Relaxed structures: TiO2

The outermost plane of O on both faces of a (110) film of TiO2 was replaced by S or Se. The film has 27 atoms in its cell. They relaxed, at the in-plane lattice that an earlier step gave it.

A (110) film of TiO2, about 12 Å thick, relaxed in PBEsol:
27
Lattice="5.4697 0.0001 0 -2.5981 4.6552 0 0 0 23.6624" pbc="T T F"
O 4.251 0.958 6.353
O -1.38 3.697 6.353
Ti 2.735 0 6.786
Ti -1.299 2.328 7.599
O 2.364 1.377 7.851
O 0.508 3.278 7.851
O -0.277 1.357 9.114
O 3.149 3.298 9.114
Ti 1.436 2.328 9.271
Ti 0 0 10.442
O 1.74 0.963 10.509
O 1.132 3.692 10.509
Ti 2.735 0 11.831
O 4.461 0.964 11.831
O -1.59 3.692 11.831
O 2.438 1.353 13.153
Ti -1.299 2.328 13.221
O 0.434 3.303 13.153
Ti 1.436 2.328 14.391
O -0.29 1.379 14.549
O 3.161 3.276 14.549
O 1.757 1.039 15.811
O 1.114 3.616 15.811
Ti 0 0 16.064
Ti 2.735 0 16.876
O 4.346 0.788 17.309
O -1.475 3.867 17.309

A (110) film of TiO2, about 12 Å thick, with S for the outermost O, relaxed in PBEsol:
27
Lattice="5.4697 0.0001 0 -2.5981 4.6552 0 0 0 23.9568" pbc="T T F"
S 4.595 0.943 5.978
S -1.724 3.712 5.978
Ti 2.735 0 6.808
Ti -1.299 2.328 7.944
O 2.427 1.355 7.98
O 0.445 3.3 7.98
O -0.285 1.345 9.261
O 3.157 3.31 9.261
Ti 1.436 2.328 9.362
Ti 0 0 10.637
O 1.733 0.969 10.647
O 1.139 3.687 10.647
Ti 2.735 0 11.978
O 4.471 0.969 11.978
O -1.599 3.686 11.978
O 2.436 1.361 13.31
Ti -1.299 2.328 13.32
O 0.435 3.294 13.31
Ti 1.436 2.328 14.595
O -0.304 1.379 14.696
O 3.176 3.276 14.696
Ti 0 0 16.013
O 1.743 0.973 15.977
O 1.129 3.682 15.977
Ti 2.735 0 17.149
S 4.514 1.088 17.979
S -1.643 3.567 17.979

A (110) film of TiO2, about 12 Å thick, with Se for the outermost O, spin-polarized, relaxed in PBEsol:
27
Lattice="5.4697 0.0001 0 -2.5981 4.6552 0 0 0 23.9568" pbc="T T F"
Se 4.688 1.059 5.734
Se -1.817 3.596 5.734
Ti 2.735 0 6.755
O 2.416 1.367 7.894
O 0.455 3.288 7.894
Ti -1.299 2.328 8.025
O -0.288 1.329 9.246
O 3.16 3.326 9.246
Ti 1.436 2.328 9.348
O 1.744 0.966 10.625
O 1.128 3.689 10.625
Ti 0 0 10.656
Ti 2.735 0 11.978
O 4.472 0.97 11.978
O -1.6 3.686 11.978
O 2.433 1.351 13.332
Ti -1.299 2.328 13.301
O 0.439 3.304 13.332
Ti 1.436 2.328 14.609
O -0.319 1.384 14.711
O 3.191 3.271 14.711
Ti 0 0 15.932
O 1.739 0.989 16.063
O 1.133 3.667 16.063
Ti 2.735 0 17.202
Se 4.662 1.107 18.223
Se -1.79 3.549 18.223
